Relaxed structures from a DFT study of interstitial H in CdSe (P63mc)

They can include metastable forms and reference structures, such as a clean host or a free molecule. Learned potentials proposed many of the starting structures, and made any amorphous part.

A periodic cell (CdSe), relaxed in r2SCAN+rVV10:
{"group": "P6_3mc", "cell": {"a": 4.316, "c": 7.043}, "sites": [["Cd", "2b", "1/3", "2/3", 0.9995], ["Se", "2b", "1/3", "2/3", 0.6237]]}

A periodic cell (24 Cd, 1 H and 24 Se atoms, charge +1), relaxed in r2SCAN+rVV10:
49
Lattice="8.6326 0 -7.0431 -4.3163 7.476 -7.0431 4.3163 7.476 7.0431" pbc="T T T"
H 5.166 9.42 -11.051
Cd 4.306 4.981 -10.499
Cd 1.976 8.64 -10.504
Se 4.311 4.981 -7.879
Se 2.145 8.687 -7.898
Se 6.473 8.722 -7.863
Cd 4.269 9.985 -7.071
Cd 2.142 6.194 -7.008
Cd 6.463 6.21 -7.006
Cd 8.65 9.97 -6.993
Cd 6.483 13.71 -7.028
Se 8.296 2.682 -4.51
Se 4.266 2.52 -4.406
Se -2.164 6.172 -4.429
Se 2.147 6.249 -4.375
Se 6.45 6.248 -4.378
Se 0.081 10.028 -4.424
Se 4.359 9.985 -4.436
Se 8.638 9.985 -4.369
Se 6.492 13.692 -4.393
Cd 0.02 4.933 -3.546
Cd 4.298 4.998 -3.496
Cd 2.24 8.747 -3.527
Cd 6.484 8.738 -3.513
Cd 10.781 8.716 -3.529
Cd 0.013 12.503 -3.468
Cd 4.328 12.455 -3.523
Cd 8.649 5.164 -3.447
Cd -1.511 8.375 -3.286
Se 2.158 1.236 -0.87
Se -0.016 5.011 -0.899
Se 4.313 4.981 -0.862
Se 2.137 8.718 -0.888
Se 6.45 8.711 -0.878
Se 10.749 8.706 -0.887
Se 4.32 12.44 -0.882
Se 8.629 5.001 -0.843
Se -0.009 12.448 -0.845
Cd -0.02 2.489 -0.178
Cd 4.311 2.49 -0.035
Cd 2.154 6.228 -0.02
Cd 6.455 6.237 0.02
Cd 4.297 9.952 -0.007
Cd 8.596 9.954 -0.008
Cd 2.168 13.689 -0.046
Se 2.186 6.231 2.626
Se 4.307 9.939 2.636
Se 6.486 6.224 2.658
Cd 6.458 8.71 3.517

A periodic cell (24 Cd, 1 H and 24 Se atoms, charge -1), relaxed in r2SCAN+rVV10:
49
Lattice="8.6326 0 -7.0431 -4.3163 7.476 -7.0431 4.3163 7.476 7.0431" pbc="T T T"
H 4.485 7.544 -13.291
Cd 4.366 5.064 -10.537
Cd 2.255 8.739 -10.535
Cd 6.502 8.717 -10.496
Se 4.269 5.048 -7.887
Se 2.245 8.707 -7.884
Se 6.501 8.666 -7.85
Cd 4.319 2.54 -7.102
Cd 6.542 6.14 -7.045
Cd 2.03 6.197 -7.015
Cd 4.372 9.991 -7.004
Cd 6.569 13.759 -7.017
Cd 8.706 1.964 -6.861
Cd -2.555 6.533 -6.87
Se 4.439 2.524 -4.459
Se 2.171 6.218 -4.358
Se 6.524 6.279 -4.384
Se 0.02 9.956 -4.421
Se 4.328 10.025 -4.351
Se 8.662 10.036 -4.399
Se 6.479 13.718 -4.359
Se 8.709 2.581 -4.273
Se -2.032 6.211 -4.269
Cd 2.253 1.282 -3.649
Cd 4.369 5.002 -3.538
Cd 2.176 8.729 -3.516
Cd 6.507 8.776 -3.526
Cd 8.684 5.075 -3.446
Cd 4.32 12.515 -3.404
Cd 0.079 4.921 -3.349
Se 2.371 1.367 -1.044
Se 10.724 8.728 -0.969
Se 4.356 5.045 -0.892
Se 2.173 8.662 -0.869
Se 6.442 8.79 -0.88
Se -0.035 12.372 -0.949
Se 8.682 5.021 -0.812
Se 4.085 12.6 -0.781
Se -0.004 4.71 -0.735
Cd 4.269 10.084 -0.055
Cd 4.447 2.558 -0.024
Cd 2.085 6.136 -0.038
Cd 6.509 6.289 -0.02
Cd 0.031 9.931 0.002
Se 6.499 6.237 2.618
Se 2.189 6.262 2.609
Se 4.374 9.986 2.594
Cd 4.332 4.985 3.472
Cd 2.204 8.763 3.451

A periodic cell (24 Cd, 1 H and 24 Se atoms, atomic moments summing to 0.6 μB), relaxed in r2SCAN+rVV10:
49
Lattice="8.6326 0 -7.0431 -4.3163 7.476 -7.0431 4.3163 7.476 7.0431" pbc="T T T"
Cd 4.338 5.016 -10.53
Cd 2.201 8.726 -10.529
Cd 6.501 8.728 -10.506
Se 4.289 5.008 -7.887
Se 2.196 8.706 -7.886
Se 6.49 8.701 -7.868
Cd 4.321 2.509 -7.046
Cd 2.097 6.208 -7.006
Cd 6.489 6.195 -7.022
Cd -2.292 6.347 -6.97
Cd 0.093 10.016 -7.002
Cd 4.338 9.968 -7.001
Cd 6.479 13.709 -7.024
H -3.796 7.758 -6.508
Se 4.382 2.516 -4.403
Se 2.169 6.236 -4.362
Se 6.502 6.255 -4.375
Se 0.021 9.976 -4.369
Se 4.338 10 -4.357
Se 8.659 10.001 -4.375
Se 6.489 13.717 -4.374
Se 8.672 2.516 -4.334
Se -2.107 6.233 -4.324
Cd 4.345 5.005 -3.513
Cd 8.659 5.016 -3.492
Cd 2.186 8.737 -3.5
Cd 6.504 8.751 -3.508
Cd 4.332 12.493 -3.459
Cd 0.041 4.97 -3.443
Se 2.302 1.321 -0.979
Se 4.32 5.009 -0.868
Se 2.157 8.692 -0.857
Se 6.466 8.749 -0.86
Se 10.77 8.713 -0.891
Se -0.021 12.436 -0.881
Se -0.011 4.856 -0.803
Se 8.639 4.981 -0.849
Se 4.205 12.518 -0.818
Cd 2.118 6.189 0.006
Cd 6.48 6.248 -0.009
Cd 0.016 9.958 0.027
Cd 4.293 9.998 -0.014
Cd 0.045 2.306 0.068
Se 6.497 6.232 2.638
Se 4.335 9.986 2.634
Se 2.178 6.243 2.65
Cd 6.515 8.743 3.416
Cd 4.338 5.005 3.524
Cd 2.186 8.736 3.513

A periodic cell (24 Cd, 1 H and 24 Se atoms, charge +1), relaxed in r2SCAN+rVV10:
49
Lattice="8.6326 0 -7.0431 -4.3163 7.476 -7.0431 4.3163 7.476 7.0431" pbc="T T T"
Cd 2.219 8.715 -10.583
Cd 4.345 4.978 -10.493
Se 2.179 8.723 -7.941
Se 6.482 8.738 -7.897
Se 4.319 4.963 -7.817
Cd 2.098 6.241 -7.088
Cd 6.539 6.247 -7.103
Cd 8.64 2.458 -7.018
Cd 4.317 9.947 -7.013
Cd 8.635 9.974 -7.007
Cd 6.486 13.682 -7
Cd 0.01 9.768 -6.932
Se 4.329 2.414 -4.411
Se 8.676 2.487 -4.389
Cd 4.357 4.994 -4.431
Se -2.151 6.224 -4.362
Se 2.122 6.272 -4.414
Se 6.593 6.261 -4.43
Se 4.335 9.986 -4.384
Se 8.668 9.98 -4.365
Se 6.51 13.692 -4.358
Se 0.028 9.953 -4.324
Cd 0.001 4.946 -3.551
Cd 2.144 1.228 -3.485
Cd 8.702 4.951 -3.491
Cd -2.136 8.708 -3.488
Cd 2.212 8.749 -3.48
Cd 6.492 8.754 -3.547
Cd 0.032 12.459 -3.486
Cd 4.343 12.471 -3.495
H 4.337 4.793 -2.003
Se 2.156 1.21 -0.854
Se 0.007 4.925 -0.912
Se 8.659 4.956 -0.862
Se 2.157 8.725 -0.851
Se 6.455 8.708 -0.907
Se 10.82 8.681 -0.869
Se -0.005 12.447 -0.858
Se 4.286 12.434 -0.86
Se 4.319 4.93 -0.523
Cd 2.021 6.277 0.036
Cd 6.606 6.283 0.042
Cd 8.643 9.876 -0.043
Cd 4.322 9.951 0.018
Cd 2.136 13.675 0.039
Se 4.335 9.943 2.649
Se 2.193 6.221 2.66
Se 6.499 6.226 2.668
Cd 2.179 8.71 3.534

A periodic cell (24 Cd, 1 H and 24 Se atoms, charge +1), relaxed in r2SCAN+rVV10:
49
Lattice="8.6326 0 -7.0431 -4.3163 7.476 -7.0431 4.3163 7.476 7.0431" pbc="T T T"
Se 1.863 8.463 -8.023
Se 4.331 4.952 -7.946
Se 6.527 8.639 -7.948
H 3.136 9.05 -7.543
Cd 2.126 5.959 -6.986
Cd 6.471 6.159 -7
Cd 4.947 10.312 -6.813
Se 4.319 2.48 -4.402
Se 8.665 2.475 -4.398
Se -2.129 6.213 -4.38
Se 2.187 6.184 -4.383
Se 6.494 6.211 -4.376
Se 8.652 9.944 -4.423
Se 0.03 9.979 -4.373
Se 6.486 13.641 -4.433
Se 4.351 9.935 -4.342
Cd 6.501 1.206 -3.702
Cd 8.674 4.973 -3.581
Cd -2.128 8.704 -3.558
Cd 2.153 8.67 -3.559
Cd 8.664 12.431 -3.55
Cd 0.018 4.953 -3.506
Cd 4.354 4.953 -3.51
Cd 6.539 8.689 -3.476
Cd 4.333 12.448 -3.482
Cd 0.021 12.471 -3.486
Se 2.156 1.194 -0.876
Se 0 4.963 -0.867
Se 4.33 4.974 -0.875
Se 8.605 5.026 -0.925
Se 2.201 8.659 -0.92
Se 6.498 8.679 -0.85
Se 10.802 8.734 -0.883
Se -0.03 12.404 -0.853
Se 4.24 12.374 -0.857
Cd 0.019 2.475 -0.014
Cd 2.157 6.195 0.002
Cd 10.795 6.26 -0.04
Cd 0.08 9.896 -0.023
Cd 4.329 9.887 0.015
Cd 8.639 9.947 -0.002
Cd 2.113 13.666 0.03
Cd 4.198 2.551 0.065
Cd 6.453 6.211 0.066
Se 2.195 6.224 2.641
Se 4.332 9.952 2.65
Se 6.502 6.21 2.685
Cd 2.176 8.711 3.517
Cd 6.481 8.71 3.521

A periodic cell (24 Cd, 1 H and 24 Se atoms, charge -1), relaxed in r2SCAN+rVV10:
49
Lattice="8.6326 0 -7.0431 -4.3163 7.476 -7.0431 4.3163 7.476 7.0431" pbc="T T T"
Cd 4.424 5.088 -10.557
Cd 2.067 8.635 -10.608
Cd 6.471 9.24 -10.405
H 6.422 11.172 -9.848
Se 2.2 8.691 -7.963
Se 4.34 4.954 -7.898
Se 6.468 8.605 -7.809
Cd 2.168 6.21 -7.055
Cd 4.342 9.94 -6.999
Cd 8.579 9.961 -7.008
Cd 6.445 13.617 -7.02
Cd 6.507 6.127 -6.905
Cd -2.159 6.256 -6.915
Se 8.464 2.372 -4.562
Se 0.158 9.905 -4.524
Se 4.261 2.466 -4.425
Se 2.231 6.171 -4.408
Se 4.398 9.928 -4.351
Se 8.628 10.047 -4.361
Se 6.444 13.611 -4.369
Se 6.727 6.098 -4.283
Se -2.142 6.515 -4.295
Cd 4.458 4.979 -3.584
Cd -0.056 5.086 -3.588
Cd 6.549 8.614 -3.528
Cd 2.239 8.661 -3.544
Cd -0.23 12.304 -3.457
Cd 4.237 12.437 -3.505
Cd 9.042 4.703 -3.394
Se 2.164 1.213 -0.93
Se -0.022 4.939 -0.941
Se 4.303 4.966 -0.937
Se 10.739 8.626 -0.931
Se 2.114 8.737 -0.902
Se 6.436 8.682 -0.867
Se 8.546 4.965 -0.784
Se 0.036 12.464 -0.812
Se 4.287 12.469 -0.846
Cd -0.036 2.427 -0.13
Cd 4.334 2.464 -0.097
Cd 2.131 6.213 -0.111
Cd 8.618 9.919 -0.03
Cd 4.286 9.957 -0.014
Cd 6.397 6.209 0.09
Se 2.188 6.338 2.511
Se 4.314 10.037 2.632
Se 6.341 6.145 2.723
Cd 6.426 8.669 3.47
Cd 2.155 8.77 3.47

A periodic cell (24 Cd, 1 H and 24 Se atoms, charge -1), relaxed in r2SCAN+rVV10:
49
Lattice="8.6326 0 -7.0431 -4.3163 7.476 -7.0431 4.3163 7.476 7.0431" pbc="T T T"
Cd 4.339 5.458 -10.454
Cd 2.546 8.499 -10.471
Cd 6.134 8.519 -10.47
H 4.322 7.47 -9.91
Se 2.095 8.73 -7.862
Se 4.32 4.925 -7.848
Se 6.513 8.75 -7.85
Cd 4.346 2.439 -6.952
Cd 2.184 6.235 -7.027
Cd 6.442 6.246 -7.021
Cd 4.294 9.913 -7.025
Cd -0.067 9.96 -6.958
Cd 8.648 10.019 -6.94
Se 8.649 2.632 -4.561
Se -1.998 6.169 -4.563
Se 6.347 13.623 -4.558
Se 2.244 6.224 -4.383
Se 6.471 6.309 -4.377
Se 4.271 9.907 -4.38
Se 4.535 2.389 -4.33
Se -0.187 9.861 -4.332
Se 8.646 10.226 -4.318
Cd 2.285 1.247 -3.607
Cd 0.094 4.949 -3.585
Cd 8.641 5.055 -3.581
Cd 4.249 12.411 -3.591
Cd 4.379 4.9 -3.54
Cd 2.054 8.735 -3.53
Cd 6.554 8.827 -3.536
Se 2.152 1.251 -0.96
Se 10.774 8.705 -0.958
Se 0.007 12.449 -0.956
Se 8.598 4.922 -0.94
Se -0.033 5.022 -0.941
Se 4.288 4.957 -0.881
Se 2.136 8.749 -0.872
Se 6.5 8.715 -0.878
Se 4.365 12.456 -0.947
Cd -0.02 2.502 -0.137
Cd 10.767 6.198 -0.133
Cd 2.177 13.7 -0.133
Cd 2.132 6.236 -0.037
Cd 6.465 6.204 -0.046
Cd 4.327 9.973 -0.043
Se 6.42 6.205 2.601
Se 2.168 6.303 2.607
Se 4.388 9.931 2.604
Cd 4.269 4.908 3.44
Cd 2.12 8.826 3.438

A periodic cell (48 Cd, 1 H and 48 Se atoms, charge +1), relaxed in r2SCAN+rVV10:
97
Lattice="0 0 14.0861 12.9489 7.476 0 0 14.9521 0" pbc="T T T"
Cd 2.011 6.307 0.039
Cd 6.611 6.307 0.037
Cd 4.316 9.986 0.008
Cd 12.932 9.962 0.012
Cd 8.644 17.436 0.006
Cd 4.316 17.266 0.096
Se 10.795 6.236 2.627
Se 4.313 9.972 2.64
Se 8.634 9.97 2.621
Se 12.946 9.969 2.644
Se 2.156 13.699 2.629
Se 6.47 13.703 2.62
Se 10.783 13.711 2.623
Se 8.629 17.444 2.638
Se 12.942 17.447 2.624
Se 4.314 2.491 2.717
Se 2.165 6.224 2.672
Se 6.459 6.224 2.67
Cd 2.148 8.738 3.498
Cd 6.478 8.738 3.496
Cd 10.783 8.724 3.509
Cd 4.316 12.466 3.511
Cd 8.627 12.461 3.499
Cd 12.928 12.46 3.502
Cd 2.134 16.176 3.52
Cd 6.494 16.176 3.521
Cd 10.791 16.199 3.504
Cd 8.647 19.937 3.494
Cd 12.946 19.935 3.509
Cd 4.312 4.986 3.599
Se 2.156 8.752 6.14
Se 6.473 8.753 6.139
Se 12.919 12.446 6.144
Se 8.628 12.461 6.142
Se 10.799 16.195 6.146
Se 8.659 19.924 6.136
Se 2.128 1.23 6.16
Se 10.781 8.72 6.15
Se 0 12.461 6.15
Se 4.314 12.471 6.153
Se 6.501 16.183 6.16
Se 4.314 4.989 6.272
Cd 2.076 6.276 6.984
Cd 6.552 6.276 6.979
Cd 4.314 9.983 7.018
Cd 8.638 9.978 7.024
Cd 12.931 9.963 7.028
Cd 2.153 13.692 7.04
Cd 6.477 13.691 7.034
Cd 10.773 13.711 7.022
Cd 4.313 17.361 6.984
Cd 8.651 17.441 7.02
Cd 12.94 17.453 7.027
Cd 10.801 21.187 7.026
Cd 4.325 5.006 9.638
Se 10.801 6.242 9.669
Se 2.088 6.281 9.662
Se 6.559 6.281 9.657
Se 0 9.978 9.67
Se 4.319 9.992 9.662
Se 8.639 9.979 9.668
Se 12.941 9.964 9.671
Se 2.165 13.715 9.682
Se 6.477 13.713 9.676
Se 10.791 13.716 9.666
Se 4.317 17.381 9.664
Se 8.651 17.443 9.664
Cd 6.47 8.78 10.549
Cd 12.912 12.436 10.549
Cd 0.006 12.468 10.545
Cd 8.637 12.469 10.541
Cd 6.521 16.195 10.549
Cd 2.12 1.241 10.569
Cd 10.781 8.725 10.556
Cd 2.17 8.781 10.554
Cd 4.321 12.479 10.56
Cd 10.806 16.198 10.554
Cd 8.682 19.911 10.552
H 4.309 4.86 12.089
Se 2.14 1.242 13.209
Se 2.161 8.742 13.195
Se 6.467 8.741 13.19
Se 10.786 8.724 13.196
Se 12.924 12.446 13.191
Se 4.314 12.466 13.199
Se 8.628 12.463 13.182
Se 6.488 16.2 13.193
Se 10.791 16.199 13.193
Se 8.651 19.924 13.193
Se 12.946 19.938 13.186
Se 4.311 4.962 13.54
Cd 10.806 6.238 14.075
Cd 8.638 9.982 14.069
Cd 2.148 13.69 14.077
Cd 6.479 13.7 14.066
Cd 10.768 13.713 14.071
Cd 12.937 17.457 14.072

A periodic cell (48 Cd and 48 Se atoms), relaxed in r2SCAN+rVV10:
96
Lattice="0 0 14.0861 12.9489 7.476 0 0 14.9521 0" pbc="T T T"
Cd 0 2.492 0.004
Cd 4.316 2.492 0.004
Cd 2.158 6.23 0.004
Cd 6.474 6.23 0.004
Cd 10.791 6.23 0.004
Cd 0 9.968 0.004
Cd 4.316 9.968 0.004
Cd 8.633 9.968 0.004
Cd 2.158 13.706 0.004
Cd 6.474 13.706 0.004
Cd 10.791 13.706 0.004
Cd 8.633 17.444 0.004
Se 0 2.492 2.65
Se 4.316 2.492 2.65
Se 2.158 6.23 2.65
Se 6.474 6.23 2.65
Se 10.791 6.23 2.65
Se 0 9.968 2.65
Se 4.316 9.968 2.65
Se 8.633 9.968 2.65
Se 2.158 13.706 2.65
Se 6.474 13.706 2.65
Se 10.791 13.706 2.65
Se 8.633 17.444 2.65
Cd 2.158 1.246 3.525
Cd 0 4.984 3.525
Cd 4.316 4.984 3.525
Cd 8.633 4.984 3.525
Cd 2.158 8.722 3.525
Cd 6.474 8.722 3.525
Cd 10.791 8.722 3.525
Cd 0 12.46 3.525
Cd 4.316 12.46 3.525
Cd 8.633 12.46 3.525
Cd 6.474 16.198 3.525
Cd 10.791 16.198 3.525
Se 2.158 1.246 6.171
Se 0 4.984 6.171
Se 4.316 4.984 6.171
Se 8.633 4.984 6.171
Se 2.158 8.722 6.171
Se 6.474 8.722 6.171
Se 10.791 8.722 6.171
Se 0 12.46 6.171
Se 4.316 12.46 6.171
Se 8.633 12.46 6.171
Se 6.474 16.198 6.171
Se 10.791 16.198 6.171
Cd 0 2.492 7.047
Cd 4.316 2.492 7.047
Cd 2.158 6.23 7.047
Cd 6.474 6.23 7.047
Cd 10.791 6.23 7.047
Cd 0 9.968 7.047
Cd 4.316 9.968 7.047
Cd 8.633 9.968 7.047
Cd 2.158 13.706 7.047
Cd 6.474 13.706 7.047
Cd 10.791 13.706 7.047
Cd 8.633 17.444 7.047
Se 0 2.492 9.693
Se 4.316 2.492 9.693
Se 2.158 6.23 9.693
Se 6.474 6.23 9.693
Se 10.791 6.23 9.693
Se 0 9.968 9.693
Se 4.316 9.968 9.693
Se 8.633 9.968 9.693
Se 2.158 13.706 9.693
Se 6.474 13.706 9.693
Se 10.791 13.706 9.693
Se 8.633 17.444 9.693
Cd 2.158 1.246 10.569
Cd 0 4.984 10.569
Cd 4.316 4.984 10.569
Cd 8.633 4.984 10.569
Cd 2.158 8.722 10.569
Cd 6.474 8.722 10.569
Cd 10.791 8.722 10.569
Cd 0 12.46 10.569
Cd 4.316 12.46 10.569
Cd 8.633 12.46 10.569
Cd 6.474 16.198 10.569
Cd 10.791 16.198 10.569
Se 2.158 1.246 13.215
Se 0 4.984 13.215
Se 4.316 4.984 13.215
Se 8.633 4.984 13.215
Se 2.158 8.722 13.215
Se 6.474 8.722 13.215
Se 10.791 8.722 13.215
Se 0 12.46 13.215
Se 4.316 12.46 13.215
Se 8.633 12.46 13.215
Se 6.474 16.198 13.215
Se 10.791 16.198 13.215

A periodic cell (48 Cd, 1 H and 48 Se atoms, charge -1), relaxed in r2SCAN+rVV10:
97
Lattice="0 0 14.0861 12.9489 7.476 0 0 14.9521 0" pbc="T T T"
Cd 6.499 6.253 0.006
Cd 8.575 9.985 0.018
Cd 6.314 13.641 -0.001
Cd 8.677 17.422 0.012
Cd 12.943 17.354 0.021
Cd 4.42 17.484 0.018
Cd 10.889 21.22 0.006
Cd 0.043 1.916 0.171
Cd 1.719 13.985 0.156
H 0.12 14.99 0.775
Se 2.169 6.243 2.642
Se 4.339 9.938 2.648
Se 6.477 6.211 2.66
Se 8.662 9.945 2.672
Se 0.004 9.978 2.673
Se 6.504 13.68 2.656
Se 10.794 13.712 2.653
Se 4.313 17.423 2.669
Se 8.635 17.428 2.665
Se 10.776 21.161 2.667
Se 0.028 2.558 2.765
Se 2.248 13.662 2.758
Cd 4.304 4.972 3.52
Cd 2.167 8.726 3.53
Cd 6.495 8.702 3.53
Cd 10.847 8.702 3.531
Cd 8.661 12.44 3.539
Cd 0.02 12.498 3.522
Cd 6.475 16.171 3.526
Cd 10.798 16.195 3.539
Cd 8.63 19.917 3.54
Cd 0.011 5.052 3.566
Cd 4.393 12.4 3.576
Cd 2.142 16.163 3.564
Se 0.005 4.992 6.209
Se 4.316 4.993 6.172
Se 2.175 8.697 6.185
Se 6.47 8.705 6.183
Se 10.784 8.705 6.185
Se 4.345 12.426 6.217
Se 8.645 12.458 6.193
Se 2.18 16.186 6.216
Se 6.501 16.162 6.177
Se 10.79 16.165 6.191
Se 8.622 19.906 6.189
Se 12.945 19.909 6.178
Cd 0.001 2.486 7.037
Cd 0.006 9.936 7.043
Cd 8.625 9.961 7.049
Cd 2.167 13.674 7.036
Cd 4.357 17.447 7.019
Cd 10.786 21.16 7.039
Cd 2.161 6.215 7.104
Cd 6.479 6.218 7.073
Cd 4.319 9.942 7.1
Cd 6.486 13.684 7.104
Cd 10.8 13.685 7.116
Cd 8.643 17.422 7.081
Se 2.135 6.179 9.749
Se 6.487 6.219 9.719
Se 0.002 9.908 9.68
Se 12.944 9.945 9.672
Se 4.3 9.967 9.745
Se 8.606 9.965 9.687
Se 2.158 13.665 9.672
Se 6.446 13.67 9.748
Se 8.652 17.415 9.726
Se 4.382 17.453 9.651
Se 10.775 21.149 9.679
Se 10.818 13.645 9.757
Cd 2.198 16.188 10.446
Cd 10.775 8.701 10.52
Cd 12.941 19.893 10.522
Cd 4.326 4.966 10.6
Cd 2.153 8.684 10.608
Cd 6.465 8.714 10.601
Cd 8.626 12.442 10.617
Cd 10.803 16.148 10.602
Cd 6.484 16.171 10.608
Cd 8.637 19.91 10.622
Cd 0.011 4.903 10.728
Cd 4.28 12.454 10.707
Se 2.361 16.294 13.046
Se 10.658 8.724 13.141
Se 12.897 19.789 13.14
Se 4.331 5.022 13.24
Se 2.146 8.624 13.247
Se 6.404 8.755 13.241
Se 10.796 16.089 13.243
Se 6.529 16.156 13.246
Se 12.918 12.142 13.344
Se 8.555 12.476 13.255
Se 4.046 12.557 13.325
Se 8.661 19.93 13.262
Cd 2.049 6.101 14.065
Cd 4.238 10.045 14.072
Cd 10.835 13.571 14.077

A periodic cell (48 Cd, 1 H and 48 Se atoms, atomic moments summing to 0.6 μB), relaxed in r2SCAN+rVV10:
97
Lattice="0 0 14.0861 12.9489 7.476 0 0 14.9521 0" pbc="T T T"
Cd 0.024 2.33 0.032
Cd 2.108 6.187 0.002
Cd 6.468 6.251 0.007
Cd 4.276 9.993 0.004
Cd 8.611 9.97 0.014
Cd 6.417 13.685 0.006
Cd 10.79 13.656 0.005
Cd 2.032 13.799 0.035
Cd 8.65 17.429 0.009
Cd 12.941 17.414 0.016
Cd 4.394 17.487 0.031
H 0.438 15.189 0.555
Se 2.156 6.232 2.65
Se 10.792 21.179 2.638
Se 0.009 2.508 2.682
Se 6.476 6.227 2.653
Se -0.001 9.971 2.661
Se 4.317 9.958 2.652
Se 8.64 9.96 2.659
Se 2.183 13.695 2.684
Se 6.479 13.7 2.653
Se 10.786 13.705 2.653
Se 4.315 17.439 2.667
Se 8.635 17.442 2.654
Cd 4.313 4.988 3.526
Cd 2.156 8.722 3.534
Cd 6.477 8.718 3.53
Cd 10.803 8.713 3.528
Cd 4.341 12.439 3.543
Cd 0.001 12.469 3.527
Cd 8.636 12.452 3.534
Cd 12.947 12.481 3.539
Cd 2.153 16.188 3.549
Cd 6.48 16.19 3.528
Cd 10.791 16.195 3.531
Cd 8.636 19.935 3.523
Se 4.31 4.993 6.171
Se 2.158 8.716 6.181
Se 6.466 8.721 6.176
Se 10.781 8.714 6.172
Se 4.32 12.45 6.185
Se 8.63 12.459 6.181
Se 12.944 12.464 6.181
Se 2.162 16.196 6.191
Se 6.482 16.185 6.173
Se 10.788 16.187 6.177
Se 8.624 19.929 6.169
Se 12.94 19.927 6.172
Cd 8.624 9.966 7.047
Cd 12.939 9.968 7.033
Cd 2.155 13.692 7.035
Cd 12.946 17.434 7.048
Cd 4.333 17.451 7.026
Cd 10.781 21.174 7.043
Cd 2.151 6.227 7.066
Cd 6.472 6.23 7.051
Cd 4.311 9.962 7.07
Cd 6.472 13.699 7.068
Cd 10.786 13.699 7.068
Cd 8.634 17.439 7.051
Se 2.139 6.216 9.711
Se 6.469 6.233 9.697
Se 4.301 9.971 9.714
Se 8.616 9.967 9.691
Se 12.928 9.965 9.677
Se 2.146 13.686 9.679
Se 6.455 13.695 9.712
Se 10.787 13.688 9.714
Se 8.634 17.436 9.697
Se 12.941 17.427 9.691
Se 4.341 17.456 9.671
Se 10.773 21.169 9.687
Cd 10.774 8.711 10.544
Cd 2.164 16.199 10.457
Cd 12.932 19.923 10.548
Cd 4.311 4.988 10.572
Cd 8.618 4.975 10.579
Cd 2.148 8.712 10.583
Cd 6.463 8.723 10.58
Cd 12.939 12.439 10.611
Cd 4.295 12.46 10.612
Cd 8.62 12.453 10.583
Cd 6.477 16.19 10.573
Cd 10.787 16.184 10.58
Se 2.275 16.26 13.108
Se 4.311 5.008 13.217
Se 8.613 4.973 13.223
Se 2.144 8.688 13.227
Se 6.444 8.743 13.224
Se 10.746 8.712 13.188
Se 8.597 12.459 13.227
Se 6.495 16.18 13.218
Se 10.793 16.157 13.224
Se 12.919 19.893 13.19
Se 12.926 12.344 13.254
Se 4.209 12.5 13.255
Cd 10.784 21.175 14.074

A periodic cell (24 Cd, 1 H and 24 Se atoms, charge +1), relaxed in r2SCAN+rVV10:
49
Lattice="8.6326 0 -7.0431 -4.3163 7.476 -7.0431 4.3163 7.476 7.0431" pbc="T T T"
Cd 4.381 4.988 -10.579
Cd 2.246 8.695 -10.494
Se 4.326 5.019 -7.922
Se 2.188 8.682 -7.869
Se 6.485 8.731 -7.9
Cd -2.133 6.229 -7.016
Cd 2.152 6.208 -6.957
Cd 6.504 6.26 -7.038
Cd 0.033 9.938 -7.018
Cd 4.322 9.951 -7.012
Cd 8.629 9.964 -7.017
Cd 6.503 13.634 -6.975
Cd 4.989 2.813 -6.792
Se 8.676 2.477 -4.389
Se -2.103 6.234 -4.378
Se 6.515 6.194 -4.394
Se 0.031 9.966 -4.381
Se 4.325 9.967 -4.373
Se 8.683 9.964 -4.367
Se 4.389 2.481 -4.308
Se 2.201 6.216 -4.337
Se 6.516 13.693 -4.348
Cd 6.509 8.713 -3.659
Cd 0.037 4.992 -3.472
Cd 4.361 4.995 -3.465
Cd 8.682 4.965 -3.516
Cd -2.113 8.723 -3.498
Cd 2.172 8.718 -3.504
Cd 0.033 12.443 -3.482
Cd 4.372 12.444 -3.476
Se 6.145 8.513 -0.974
Se 2.224 1.218 -0.901
Se 8.67 4.954 -0.87
Se 10.898 8.637 -0.884
Se 2.107 8.664 -0.864
Se -0.003 4.942 -0.84
Se 4.308 4.954 -0.837
Se 0.038 12.449 -0.843
Se 4.34 12.445 -0.84
H 7.292 9.285 -0.434
Cd 0.099 2.445 0.013
Cd 2.143 6.187 0.046
Cd 6.503 6.039 0.094
Cd 4.133 10.012 0.067
Se 2.203 6.215 2.679
Se 6.521 6.201 2.696
Se 4.353 9.98 2.672
Cd 2.208 8.707 3.507
Cd 6.489 8.698 3.502

A periodic cell (24 Cd, 1 H and 24 Se atoms, charge +1), relaxed in r2SCAN+rVV10:
49
Lattice="8.6326 0 -7.0431 -4.3163 7.476 -7.0431 4.3163 7.476 7.0431" pbc="T T T"
Cd 6.435 8.714 -10.584
Cd 4.297 5.11 -10.505
Se 4.261 4.954 -7.901
Se 2.107 8.681 -7.942
Se 6.429 8.686 -7.926
Cd 6.436 6.195 -7.087
Cd 4.259 9.937 -7.128
Cd 8.62 2.474 -7.028
Cd 2.106 6.21 -7.025
Cd 6.454 13.654 -7.039
Se 4.314 2.431 -4.467
Se 4.219 10.031 -4.466
Se 8.961 10.088 -4.501
Se 8.607 2.502 -4.391
Se -2.151 6.222 -4.404
Se 2.184 6.227 -4.39
Se 6.476 6.159 -4.434
Se -0.06 9.969 -4.417
Se 6.449 13.69 -4.404
H 7.907 9.266 -3.949
Cd 4.305 4.882 -3.554
Cd 2.077 8.727 -3.566
Cd 6.466 1.235 -3.537
Cd 0.017 5.011 -3.503
Cd 8.657 4.978 -3.484
Cd -0.014 12.446 -3.527
Cd 4.301 12.492 -3.473
Cd 5.803 8.38 -3.334
Se 2.128 1.229 -0.88
Se -0.034 4.958 -0.869
Se 4.292 4.955 -0.911
Se 8.599 4.973 -0.862
Se 2.171 8.685 -0.918
Se 6.444 8.682 -0.86
Se 10.795 8.671 -0.87
Se -0.02 12.44 -0.883
Se 4.278 12.434 -0.853
Cd -0.023 9.916 -0.17
Cd 8.648 9.931 -0.06
Cd 4.284 2.472 -0.016
Cd 2.134 6.196 -0.035
Cd 6.429 6.176 0.024
Cd 4.288 9.954 0.022
Cd 2.126 13.701 -0.006
Se 2.151 6.208 2.612
Se 4.398 10.003 2.647
Se 6.456 6.21 2.653
Cd 6.506 8.69 3.53
Cd 2.385 8.623 3.569
